Relaxed structures: Hf3TiO8

The Hf and Ti atoms of Hf3TiO8 were arranged in different patterns on the sites that they share. All patterns used one cell of 24 atoms with 8 of these sites, and the atoms and the lattice relaxed.

Hf3TiO8 (Immm), relaxed in LDA (ABINIT):
{"group": "Immm", "cell": {"a": 6.215, "b": 6.651, "c": 6.654}, "sites": [["Hf", "2b", 0, 0.5, 0.5], ["Hf", "4f", 0.2499, 0.5, 0], ["O", "4g", 0, 0.2983, 0], ["O", "4h", 0, 0.1965, 0.5], ["O", "8m", 0.2381, 0, 0.1911], ["Ti", "2a", 0, 0, 0]]}

Hf3TiO8 (Cmmm), relaxed in LDA (ABINIT):
{"group": "Cmmm", "cell": {"a": 6.644, "b": 6.655, "c": 6.218}, "sites": [["Hf", "2b", 0, 0.5, 0], ["Hf", "4k", 0, 0, 0.2541], ["O", "4g", 0.1946, 0, 0], ["O", "4h", 0.2042, 0, 0.5], ["O", "8n", 0, 0.3088, 0.2609], ["Ti", "2c", 0, 0.5, 0.5]]}

Hf3TiO8 (Pmm2), relaxed in LDA (ABINIT):
{"group": "Pmm2", "cell": {"a": 6.651, "b": 6.661, "c": 6.218}, "sites": [["Hf", "1a", 0, 0, 0.2481], ["Hf", "1a", 0, 0, 0.7523], ["Hf", "1b", 0, 0.5, 0.002], ["Hf", "1b", 0, 0.5, 0.4978], ["Hf", "1c", 0.5, 0, 0.4998], ["Hf", "1d", 0.5, 0.5, 0.7512], ["O", "2e", 0.1957, 0, 0.5004], ["O", "2e", 0.2033, 0, 0.9997], ["O", "2f", 0.3087, 0.5, 0.0119], ["O", "2f", 0.3101, 0.5, 0.4881], ["O", "2g", 0, 0.3035, 0.2501], ["O", "2g", 0, 0.3053, 0.7498], ["O", "2h", 0.5, 0.1919, 0.7608], ["O", "2h", 0.5, 0.1969, 0.2384], ["Ti", "1c", 0.5, 0, 0.0043], ["Ti", "1d", 0.5, 0.5, 0.2462]]}

Hf3TiO8 (Pmmm), relaxed in LDA (ABINIT):
{"group": "Pmmm", "cell": {"a": 3.115, "b": 6.639, "c": 6.668}, "sites": [["Hf", "1a", 0, 0, 0], ["Hf", "1f", 0.5, 0.5, 0], ["Hf", "1g", 0, 0.5, 0.5], ["O", "2o", 0.5, 0.1952, 0], ["O", "2p", 0.5, 0.2965, 0.5], ["O", "2q", 0, 0, 0.3132], ["O", "2r", 0, 0.5, 0.1961], ["Ti", "1d", 0.5, 0, 0.5]]}
